Relaxed structures: SnGeBi2Te5

In SnGeBi2Te5, every Te atom was replaced by S or Se. Each began in the structure of SnGeBi2Te5, and the atoms and the lattice relaxed within its symmetry.

SnGeBi2Te5 (R3m), relaxed in optB86b-vdW (VASP):
{"group": "R3m", "cell": {"a": 4.346, "c": 54.432}, "sites": [["Bi", "3a", 0, 0, 0.3103], ["Bi", "3a", 0, 0, 0.9008], ["Ge", "3a", 0, 0, 0.0899], ["Sn", "3a", 0, 0, 0.492], ["Te", "3a", 0, 0, 0.0091], ["Te", "3a", 0, 0, 0.2006], ["Te", "3a", 0, 0, 0.3977], ["Te", "3a", 0, 0, 0.6042], ["Te", "3a", 0, 0, 0.7953]]}

SnGeBi2Te5 (R3m), relaxed in SCAN+rVV10 (VASP):
{"group": "R3m", "cell": {"a": 4.312, "c": 54.339}, "sites": [["Bi", "3a", 0, 0, 0.3096], ["Bi", "3a", 0, 0, 0.9004], ["Ge", "3a", 0, 0, 0.0909], ["Sn", "3a", 0, 0, 0.492], ["Te", "3a", 0, 0, 0.0083], ["Te", "3a", 0, 0, 0.2004], ["Te", "3a", 0, 0, 0.3992], ["Te", "3a", 0, 0, 0.6038], ["Te", "3a", 0, 0, 0.7955]]}

SnGeBi2S5 (R3m), relaxed in r2SCAN+rVV10 (our DFT code):
{"group": "R3m", "cell": {"a": 3.926, "c": 51.048}, "sites": [["Bi", "3a", 0, 0, 0.3112], ["Bi", "3a", 0, 0, 0.9036], ["Ge", "3a", 0, 0, 0.085], ["S", "3a", 0, 0, 0.0064], ["S", "3a", 0, 0, 0.207], ["S", "3a", 0, 0, 0.3965], ["S", "3a", 0, 0, 0.6062], ["S", "3a", 0, 0, 0.7952], ["Sn", "3a", 0, 0, 0.4889]]}

SnGeBi2S5 (R3m), relaxed in rVV10 (our DFT code):
{"group": "R3m", "cell": {"a": 4.019, "c": 50.544}, "sites": [["Bi", "3a", 0, 0, 0.097], ["Bi", "3a", 0, 0, 0.688], ["Ge", "3a", 0, 0, 0.9153], ["S", "3a", 0, 0, 0.2041], ["S", "3a", 0, 0, 0.3942], ["S", "3a", 0, 0, 0.6043], ["S", "3a", 0, 0, 0.7945], ["S", "3a", 0, 0, 0.9926], ["Sn", "3a", 0, 0, 0.5099]]}

SnGeBi2Se5 (R3m), relaxed in r2SCAN+rVV10 (our DFT code):
{"group": "R3m", "cell": {"a": 4.071, "c": 52.416}, "sites": [["Bi", "3a", 0, 0, 0.0976], ["Bi", "3a", 0, 0, 0.6895], ["Ge", "3a", 0, 0, 0.9131], ["Se", "3a", 0, 0, 0.2041], ["Se", "3a", 0, 0, 0.3948], ["Se", "3a", 0, 0, 0.603], ["Se", "3a", 0, 0, 0.7956], ["Se", "3a", 0, 0, 0.9929], ["Sn", "3a", 0, 0, 0.5094]]}

SnGeBi2Se5 (R3m), relaxed in rVV10 (our DFT code):
{"group": "R3m", "cell": {"a": 4.166, "c": 52.422}, "sites": [["Bi", "3a", 0, 0, 0.0977], ["Bi", "3a", 0, 0, 0.6886], ["Ge", "3a", 0, 0, 0.9137], ["Se", "3a", 0, 0, 0.2042], ["Se", "3a", 0, 0, 0.3947], ["Se", "3a", 0, 0, 0.6042], ["Se", "3a", 0, 0, 0.7962], ["Se", "3a", 0, 0, 0.9917], ["Sn", "3a", 0, 0, 0.509]]}

SnGeBi2Se5 (R3m), relaxed in optB86b-vdW (VASP):
{"group": "R3m", "cell": {"a": 4.1, "c": 51.55}, "sites": [["Bi", "3a", 0, 0, 0.311], ["Bi", "3a", 0, 0, 0.9018], ["Ge", "3a", 0, 0, 0.0877], ["Se", "3a", 0, 0, 0.0085], ["Se", "3a", 0, 0, 0.2026], ["Se", "3a", 0, 0, 0.3966], ["Se", "3a", 0, 0, 0.605], ["Se", "3a", 0, 0, 0.7955], ["Sn", "3a", 0, 0, 0.4913]]}

SnGeBi2Se5 (R3m), relaxed in SCAN+rVV10 (VASP):
{"group": "R3m", "cell": {"a": 4.072, "c": 52.016}, "sites": [["Bi", "3a", 0, 0, 0.3106], ["Bi", "3a", 0, 0, 0.902], ["Ge", "3a", 0, 0, 0.0876], ["Se", "3a", 0, 0, 0.0076], ["Se", "3a", 0, 0, 0.2035], ["Se", "3a", 0, 0, 0.3974], ["Se", "3a", 0, 0, 0.605], ["Se", "3a", 0, 0, 0.7956], ["Sn", "3a", 0, 0, 0.4907]]}

SnGeBi2Se5 (R3m), relaxed in LDA (CP2K):
{"group": "R3m", "cell": {"a": 4.033, "c": 50.199}, "sites": [["Bi", "3a", 0, 0, 0.0989], ["Bi", "3a", 0, 0, 0.6887], ["Ge", "3a", 0, 0, 0.9115], ["Se", "3a", 0, 0, 0.205], ["Se", "3a", 0, 0, 0.3951], ["Se", "3a", 0, 0, 0.6027], ["Se", "3a", 0, 0, 0.7989], ["Se", "3a", 0, 0, 0.9904], ["Sn", "3a", 0, 0, 0.5088]]}
